Computed properties of Sn3Ge6Si5 (R3m)

The starting structure is that of Ge (Fd-3m), with 5/14 of the Ge replaced by Si and 3/14 of the Ge replaced by Sn in one ordered arrangement.

How was it computed?
Structure relaxed by r2SCAN in the program VASP. Also run on that structure: the hybrid HSE06 (VASP). Relaxed separately: the machine-learned potential PET-MAD-S 1.6.

Computing times, on virtual CPUs of a shared Intel Xeon server
Method | k-points | One run
r2SCAN (VASP) | 7×7×7 | 3 min on 16 CPUs
OFR2 (VASP) | 7×7×7 | 3.6 min on 8 CPUs
revTPSS (VASP) | 7×7×7 | 23 min on 1 CPU
HSE06 (VASP) | 4×4×4 | 1.8 h on 16 CPUs
PET-MAD-S 1.6 | n/a | under 1 s on 1 CPU
One run is the wall time to compute the 14-atom cell from scratch, at fixed geometry with those k-points, plus any analysis of its bands, orbitals and charges, which differs between methods.

Where are the atoms?
The crystal is trigonal (R3m). Its primitive cell in fractional coordinates:
a, b, c = 4.087, 4.087, 23.533 Å; α, β, γ = 94.98°, 90°, 120°
Si 0.6765 0.353 0.0295
Si 0.7099 0.4197 0.1296
Si 0.1455 0.291 0.4365
Si 0.8221 0.6443 0.4664
Si 0.2521 0.5042 0.7563
Ge 0.9993 0.9986 0.9979
Ge 0.4274 0.8547 0.2821
Ge 0.8562 0.7124 0.5686
Ge 0.5749 0.1498 0.7247
Ge 0.2863 0.5726 0.859
Ge 0.9642 0.9284 0.8926
Sn 0.39 0.78 0.17
Sn 0.1084 0.2168 0.3252
Sn 0.5372 0.0744 0.6116

What is known of its stability?
At 0 K, PET-MAD-S 1.6 finds no imaginary vibration in a supercell of 56 atoms. In r2SCAN it is unstable against its elements.

What does the calculation predict?
Band gap (eV): r2SCAN gives 0.00, HSE06 gives 0.27
Formation energy (eV/atom): r2SCAN gives 0.096, PET-MAD-S 1.6 gives 0.085
Volume per atom (Å³): r2SCAN gives 24.19, PET-MAD-S 1.6 gives 24.27
Bulk modulus (GPa): PET-MAD-S 1.6 gives 64

It has no band gap in r2SCAN.